Cubic CdYAuGa from first principles

This crystal was derived from MgYAuGa (F-43m) by replacing Mg by Cd.

We optimised the atoms and lattice with plane-wave r2SCAN in our DFT code, keeping the symmetry. For comparison we relaxed it with the hybrid HSE06 (our DFT code), PBEsol (VASP) and the machine-learned potential PET-OMat-S.

Computing times, on virtual CPUs of a shared AMD EPYC server
Method | k-points | One run
r2SCAN (our DFT code) | 9×9×9 | 31 s on 1 CPU
r2SCAN (VASP) | 9×9×9 | not given
PBEsol (VASP) | 9×9×9 | not given
M11-L (VASP) | 9×9×9 | not given
rSCAN (VASP) | 9×9×9 | not given
HSE06 (our DFT code) | 7×7×7 | 52 s on 2 CPUs
PET-OMat-S | n/a | under 1 s on 1 CPU
One run is the wall time to compute the 4-atom cell from scratch, at fixed geometry with those k-points, plus any analysis of its bands, orbitals and charges, which differs between methods.

The Fermi velocity is from interpolated bands, which at times puts it 10 to 20% too low. HSE06 tends to make a metal's bands too wide and its moments too large, so a GGA is often nearer to measurement. The density of states is a broadened average over interpolated bands, and can be 20% or more from the value at the Fermi level itself.

The crystal is cubic (F-43m). Its primitive cell in extended XYZ format, in Å:
4
Lattice="-2.4383 3.4482 2.4383 0 0 4.8765 2.4383 3.4482 2.4383" pbc="T T T"
Cd 0 3.448 4.877
Ga 0 1.724 2.438
Y 0 0 0
Au 0 5.172 7.315

At 0 K, r2SCAN finds no imaginary vibration at the zone centre.

Formation energy (eV/atom): r2SCAN gives −0.572, HSE06 gives −0.568, PBEsol gives −0.563, PET-OMat-S gives −0.530
Volume per atom (Å³): r2SCAN gives 20.50, HSE06 gives 20.68, PBEsol gives 19.89, PET-OMat-S gives 20.93
Bulk modulus (GPa): HSE06 gives 80, PBEsol gives 90, PET-OMat-S gives 73
Density of states at E_F (states/eV per atom): r2SCAN gives 0.33, HSE06 gives 0.36, PBEsol gives 0.36
Shear modulus (GPa): HSE06 gives 25, PBEsol gives 25, PET-OMat-S gives 17
Debye temperature from elasticity (K): HSE06 gives 200, PBEsol gives 199, PET-OMat-S gives 167
Highest phonon at Γ (cm⁻¹): r2SCAN gives 166, HSE06 gives 167, PBEsol gives 169, PET-OMat-S gives 149
Mean Fermi velocity (10⁵ m/s): r2SCAN gives 8.7, HSE06 gives 8.0, PBEsol gives 8.1

It has no band gap in r2SCAN. It has none in HSE06 either. With 12×12×12 k-points in place of 9×9×9, r2SCAN gives a density of states at E_F of 0.29 states/eV per atom and a mean Fermi velocity of 9.7 × 10⁵ m/s.